Relaxed structures: MnFeCo2

One point defect at a time was put into MnFeCo2: Mn vacancy; Fe-on-Mn antisite; Co vacancy (site 2 of 2). The perfect cell has 32 atoms. Its lattice was held, and the atoms relaxed.

MnFeCo2 (I-4m2), spin-polarized, relaxed in PBEsol (doubtful):
{"group": "I-4m2", "cell": {"a": 3.465, "c": 6.977}, "sites": [["Co", "2b", 0, 0, 0.5], ["Co", "2d", 0, 0.5, 0.75], ["Fe", "2c", 0, 0.5, 0.25], ["Mn", "2a", 0, 0, 0]]}

A neutral Mn vacancy in MnFeCo2 (I-4m2), 32-atom cell, spin-polarized, relaxed in PBEsol (doubtful):
{"group": "P-4m2", "cell": {"a": 6.931, "c": 6.977}, "sites": [["Co", "1c", 0.5, 0.5, 0.5], ["Co", "1d", 0, 0, 0.5], ["Co", "2g", 0, 0.5, 0.5009], ["Co", "4h", 0.2457, 0.2457, 0], ["Co", "4j", 0, 0.2503, 0.248], ["Co", "4k", 0.2497, 0.5, 0.7494], ["Fe", "4j", 0, 0.244, 0.754], ["Fe", "4k", 0.2514, 0.5, 0.2499], ["Mn", "1b", 0.5, 0.5, 0], ["Mn", "2g", 0, 0.5, 0.9998], ["Mn", "4i", 0.2509, 0.2509, 0.5]]}

A neutral Fe-on-Mn antisite in MnFeCo2 (I-4m2), 32-atom cell, spin-polarized, relaxed in PBEsol (doubtful):
{"group": "P-4m2", "cell": {"a": 6.931, "c": 6.977}, "sites": [["Co", "1c", 0.5, 0.5, 0.5], ["Co", "1d", 0, 0, 0.5], ["Co", "2g", 0, 0.5, 0.5015], ["Co", "4h", 0.2508, 0.2508, 0], ["Co", "4j", 0, 0.2479, 0.2507], ["Co", "4k", 0.251, 0.5, 0.7501], ["Fe", "1a", 0, 0, 0], ["Fe", "4j", 0, 0.2497, 0.7497], ["Fe", "4k", 0.2497, 0.5, 0.2498], ["Mn", "1b", 0.5, 0.5, 0], ["Mn", "2g", 0, 0.5, 0.0006], ["Mn", "4i", 0.2501, 0.2501, 0.5]]}
